Relaxed structures: Pt2Ni2GeSi

In Pt2Ni2GeSi, every Pt atom was replaced by Ru, Pd or Ir. Each began in the structure of Pt2Ni2GeSi, and the atoms and the lattice relaxed within its symmetry.

Pt2Ni2GeSi (P4mm), relaxed in rev-vdW-DF2 (VASP):
{"group": "P4mm", "cell": {"a": 3.607, "c": 6.149}, "sites": [["Ge", "1a", 0, 0, 0.7458], ["Ni", "2c", 0, 0.5, 0.0007], ["Pt", "1a", 0, 0, 0.3442], ["Pt", "1b", 0.5, 0.5, 0.6195], ["Si", "1b", 0.5, 0.5, 0.2359]]}

Pt2Ni2GeSi (P4mm), relaxed in LAK (VASP):
{"group": "P4mm", "cell": {"a": 3.634, "c": 6.177}, "sites": [["Ge", "1a", 0, 0, 0.7449], ["Ni", "2c", 0, 0.5, 0.001], ["Pt", "1a", 0, 0, 0.3437], ["Pt", "1b", 0.5, 0.5, 0.619], ["Si", "1b", 0.5, 0.5, 0.2374]]}

Pt2Ni2GeSi (P4mm), relaxed in WC (SIESTA):
{"group": "P4mm", "cell": {"a": 3.588, "c": 6.142}, "sites": [["Ge", "1a", 0, 0, 0.7455], ["Ni", "2c", 0, 0.5, 0.0007], ["Pt", "1a", 0, 0, 0.3435], ["Pt", "1b", 0.5, 0.5, 0.6203], ["Si", "1b", 0.5, 0.5, 0.2363]]}

Ru2Ni2GeSi (P4mm), spin-polarized, unstable to distortion according to a learned potential, relaxed in PBEsol (our DFT code):
{"group": "P4mm", "cell": {"a": 3.501, "c": 6.082}, "sites": [["Ge", "1a", 0, 0, 0.7332], ["Ni", "2c", 0, 0.5, 0.999], ["Ru", "1a", 0, 0, 0.3334], ["Ru", "1b", 0.5, 0.5, 0.6335], ["Si", "1b", 0.5, 0.5, 0.2487]]}

Ru2Ni2GeSi (P4mm), spin-polarized, unstable to distortion according to a learned potential, relaxed in rev-vdW-DF2 (VASP):
{"group": "P4mm", "cell": {"a": 3.528, "c": 6.141}, "sites": [["Ge", "1a", 0, 0, 0.7329], ["Ni", "2c", 0, 0.5, 0.0001], ["Ru", "1a", 0, 0, 0.3333], ["Ru", "1b", 0.5, 0.5, 0.6318], ["Si", "1b", 0.5, 0.5, 0.2486]]}

Ru2Ni2GeSi (P4mm), spin-polarized, unstable to distortion according to a learned potential, relaxed in LAK (VASP):
{"group": "P4mm", "cell": {"a": 3.574, "c": 6.226}, "sites": [["Ge", "1a", 0, 0, 0.7369], ["Ni", "2c", 0, 0.5, 0], ["Ru", "1a", 0, 0, 0.3366], ["Ru", "1b", 0.5, 0.5, 0.6283], ["Si", "1b", 0.5, 0.5, 0.2452]]}

Ru2Ni2GeSi (P4mm), spin-polarized, unstable to distortion according to a learned potential, relaxed in HSE06 (our DFT code):
{"group": "P4mm", "cell": {"a": 3.517, "c": 6.127}, "sites": [["Ge", "1a", 0, 0, 0.7369], ["Ni", "2c", 0, 0.5, 0.9991], ["Ru", "1a", 0, 0, 0.3376], ["Ru", "1b", 0.5, 0.5, 0.6289], ["Si", "1b", 0.5, 0.5, 0.2454]]}

Pd2Ni2GeSi (P4mm), relaxed in rev-vdW-DF2 (VASP):
{"group": "P4mm", "cell": {"a": 3.578, "c": 6.195}, "sites": [["Ge", "1a", 0, 0, 0.7467], ["Ni", "2c", 0, 0.5, 0.0004], ["Pd", "1a", 0, 0, 0.3471], ["Pd", "1b", 0.5, 0.5, 0.6185], ["Si", "1b", 0.5, 0.5, 0.2338]]}

Pd2Ni2GeSi (P4mm), relaxed in r2SCAN-L (VASP):
{"group": "P4mm", "cell": {"a": 3.591, "c": 6.184}, "sites": [["Ge", "1a", 0, 0, 0.7485], ["Ni", "2c", 0, 0.5, 0.0004], ["Pd", "1a", 0, 0, 0.3472], ["Pd", "1b", 0.5, 0.5, 0.6184], ["Si", "1b", 0.5, 0.5, 0.232]]}

Pd2Ni2GeSi (P4mm), relaxed in LAK (VASP):
{"group": "P4mm", "cell": {"a": 3.629, "c": 6.246}, "sites": [["Ge", "1a", 0, 0, 0.7502], ["Ni", "2c", 0, 0.5, 0.0008], ["Pd", "1a", 0, 0, 0.3477], ["Pd", "1b", 0.5, 0.5, 0.6165], ["Si", "1b", 0.5, 0.5, 0.2309]]}

Pd2Ni2GeSi (P4mm), relaxed in WC (SIESTA):
{"group": "P4mm", "cell": {"a": 3.552, "c": 6.19}, "sites": [["Ge", "1a", 0, 0, 0.7458], ["Ni", "2c", 0, 0.5, 0], ["Pd", "1a", 0, 0, 0.3469], ["Pd", "1b", 0.5, 0.5, 0.6193], ["Si", "1b", 0.5, 0.5, 0.2349]]}

Ir2Ni2GeSi (P4mm), relaxed in rev-vdW-DF2 (VASP):
{"group": "P4mm", "cell": {"a": 3.565, "c": 6.11}, "sites": [["Ge", "1a", 0, 0, 0.7362], ["Ir", "1a", 0, 0, 0.3355], ["Ir", "1b", 0.5, 0.5, 0.6296], ["Ni", "2c", 0, 0.5, 0.9996], ["Si", "1b", 0.5, 0.5, 0.2463]]}

Ir2Ni2GeSi (P4mm), relaxed in LAK (VASP):
{"group": "P4mm", "cell": {"a": 3.581, "c": 6.147}, "sites": [["Ge", "1a", 0, 0, 0.7344], ["Ir", "1a", 0, 0, 0.335], ["Ir", "1b", 0.5, 0.5, 0.6288], ["Ni", "2c", 0, 0.5, 0.0001], ["Si", "1b", 0.5, 0.5, 0.2485]]}

Ru2Ni2GeSi (P4mm), held on the lattice of Pt2Ni2GeSi, spin-polarized, relaxed in r2SCAN (our DFT code):
{"group": "P4mm", "cell": {"a": 3.593, "c": 6.094}, "sites": [["Ge", "1a", 0, 0, 0.7358], ["Ni", "2c", 0, 0.5, 0.9994], ["Ru", "1a", 0, 0, 0.3336], ["Ru", "1b", 0.5, 0.5, 0.633], ["Si", "1b", 0.5, 0.5, 0.2459]]}

Ru2Ni2GeSi (P4mm), held on the lattice of Pt2Ni2GeSi, spin-polarized, relaxed in PBEsol (our DFT code):
{"group": "P4mm", "cell": {"a": 3.574, "c": 6.092}, "sites": [["Ge", "1a", 0, 0, 0.733], ["Ni", "2c", 0, 0.5, 0.9993], ["Ru", "1a", 0, 0, 0.3317], ["Ru", "1b", 0.5, 0.5, 0.635], ["Si", "1b", 0.5, 0.5, 0.2485]]}

Ru2Ni2GeSi (P4mm), held on the lattice of Pt2Ni2GeSi, spin-polarized, relaxed in rev-vdW-DF2 (VASP):
{"group": "P4mm", "cell": {"a": 3.607, "c": 6.15}, "sites": [["Ge", "1a", 0, 0, 0.7324], ["Ni", "2c", 0, 0.5, 0.0005], ["Ru", "1a", 0, 0, 0.3314], ["Ru", "1b", 0.5, 0.5, 0.6334], ["Si", "1b", 0.5, 0.5, 0.2486]]}

Ru2Ni2GeSi (P4mm), held on the lattice of Pt2Ni2GeSi, spin-polarized, relaxed in LAK (VASP):
{"group": "P4mm", "cell": {"a": 3.634, "c": 6.177}, "sites": [["Ge", "1a", 0, 0, 0.7372], ["Ni", "2c", 0, 0.5, 0.9999], ["Ru", "1a", 0, 0, 0.336], ["Ru", "1b", 0.5, 0.5, 0.6295], ["Si", "1b", 0.5, 0.5, 0.2445]]}

Ru2Ni2GeSi (P4mm), held on the lattice of Pt2Ni2GeSi, spin-polarized, relaxed in HSE06 (our DFT code):
{"group": "P4mm", "cell": {"a": 3.574, "c": 6.097}, "sites": [["Ge", "1a", 0, 0, 0.7373], ["Ni", "2c", 0, 0.5, 0.999], ["Ru", "1a", 0, 0, 0.3371], ["Ru", "1b", 0.5, 0.5, 0.6298], ["Si", "1b", 0.5, 0.5, 0.2447]]}
